Relaxed structures: MnPtNi4

In MnPtNi4, a fraction x of the Mn atoms was replaced by Fe. Every composition used one cell of 12 atoms with 2 of these sites, and the atoms and the lattice relaxed.

MnPtNi4 (P2/m), spin-polarized, relaxed in r2SCAN:
{"group": "P2/m", "cell": {"a": 3.643, "b": 3.661, "c": 5.66, "beta": 108.75}, "sites": [["Mn", "1a", 0, 0, 0], ["Ni", "2m", 0.3275, 0, 0.6549], ["Ni", "2n", 0.1746, 0.5, 0.3491], ["Pt", "1e", 0.5, 0.5, 0]]}

MnPtNi4 (P2/m), spin-polarized, relaxed in PBEsol:
{"group": "P2/m", "cell": {"a": 3.6, "b": 3.61, "c": 5.63, "beta": 108.62}, "sites": [["Mn", "1a", 0, 0, 0], ["Ni", "2m", 0.3292, 0, 0.6585], ["Ni", "2n", 0.1728, 0.5, 0.3458], ["Pt", "1e", 0.5, 0.5, 0]]}

MnPtNi4 (P2/m), spin-polarized, relaxed in r2SCAN+rVV10:
{"group": "P2/m", "cell": {"a": 3.629, "b": 3.647, "c": 5.638, "beta": 108.75}, "sites": [["Mn", "1a", 0, 0, 0], ["Ni", "2m", 0.3275, 0, 0.655], ["Ni", "2n", 0.1745, 0.5, 0.349], ["Pt", "1e", 0.5, 0.5, 0]]}

MnPtNi4 (P2/m), spin-polarized, relaxed in HSE06 (doubtful: the cells may differ in a second way, such as a distortion that only some of them made, so their differences needn't come from the stated change):
{"group": "P2/m", "cell": {"a": 3.66, "b": 3.785, "c": 5.754, "beta": 108.48}, "sites": [["Mn", "1a", 0, 0, 0], ["Ni", "2m", 0.3272, 0, 0.6546], ["Ni", "2n", 0.1722, 0.5, 0.3444], ["Pt", "1e", 0.5, 0.5, 0]]}

MnFePt2Ni8 (C2/m), spin-polarized, relaxed in PBEsol:
{"group": "C2/m", "cell": {"a": 7.191, "b": 7.222, "c": 5.607, "beta": 108.69}, "sites": [["Fe", "2a", 0, 0, 0], ["Mn", "2b", 0, 0.5, 0], ["Ni", "4i", 0.164, 0, 0.6614], ["Ni", "4i", 0.1662, 0.5, 0.6586], ["Ni", "8j", 0.086, 0.2485, 0.3442], ["Pt", "4e", 0.25, 0.25, 0]]}

MnFePt2Ni8 (C2/m), spin-polarized, relaxed in r2SCAN+rVV10:
{"group": "C2/m", "cell": {"a": 7.247, "b": 7.272, "c": 5.616, "beta": 108.82}, "sites": [["Fe", "2a", 0, 0, 0], ["Mn", "2b", 0, 0.5, 0], ["Ni", "4i", 0.1623, 0, 0.6597], ["Ni", "4i", 0.1664, 0.5, 0.6556], ["Ni", "8j", 0.0866, 0.2474, 0.3464], ["Pt", "4e", 0.25, 0.25, 0]]}

MnFePt2Ni8 (C2/m), spin-polarized, relaxed in HSE06 (doubtful: the cells may differ in a second way, such as a distortion that only some of them made, so their differences needn't come from the stated change):
{"group": "C2/m", "cell": {"a": 7.361, "b": 7.543, "c": 5.662, "beta": 109.53}, "sites": [["Fe", "2a", 0, 0, 0], ["Mn", "2b", 0, 0.5, 0], ["Ni", "4i", 0.1634, 0, 0.6616], ["Ni", "4i", 0.1673, 0.5, 0.6531], ["Ni", "8j", 0.0855, 0.2456, 0.3463], ["Pt", "4e", 0.25, 0.25, 0]]}

FePtNi4 (P2/m), spin-polarized, relaxed in r2SCAN:
{"group": "P2/m", "cell": {"a": 3.612, "b": 3.634, "c": 5.637, "beta": 108.66}, "sites": [["Fe", "1a", 0, 0, 0], ["Ni", "2m", 0.3303, 0, 0.6607], ["Ni", "2n", 0.1719, 0.5, 0.3438], ["Pt", "1e", 0.5, 0.5, 0]]}

FePtNi4 (P2/m), spin-polarized, relaxed in PBEsol:
{"group": "P2/m", "cell": {"a": 3.599, "b": 3.616, "c": 5.575, "beta": 108.82}, "sites": [["Fe", "1a", 0, 0, 0], ["Ni", "2m", 0.3307, 0, 0.6614], ["Ni", "2n", 0.1712, 0.5, 0.3424], ["Pt", "1e", 0.5, 0.5, 0]]}

FePtNi4 (P2/m), spin-polarized, relaxed in r2SCAN+rVV10:
{"group": "P2/m", "cell": {"a": 3.601, "b": 3.621, "c": 5.614, "beta": 108.68}, "sites": [["Fe", "1a", 0, 0, 0], ["Ni", "2m", 0.3302, 0, 0.6605], ["Ni", "2n", 0.1719, 0.5, 0.3439], ["Pt", "1e", 0.5, 0.5, 0]]}

FePtNi4 (started in P2/m), spin-polarized, relaxed in HSE06 (doubtful: the cells may differ in a second way, such as a distortion that only some of them made, so their differences needn't come from the stated change):
{"group": "Cmmm", "cell": {"a": 3.696, "b": 10.845, "c": 3.617}, "sites": [["Fe", "2a", 0, 0, 0], ["Ni", "4i", 0, 0.3287, 0], ["Ni", "4j", 0, 0.1706, 0.5], ["Pt", "2c", 0, 0.5, 0.5]]}
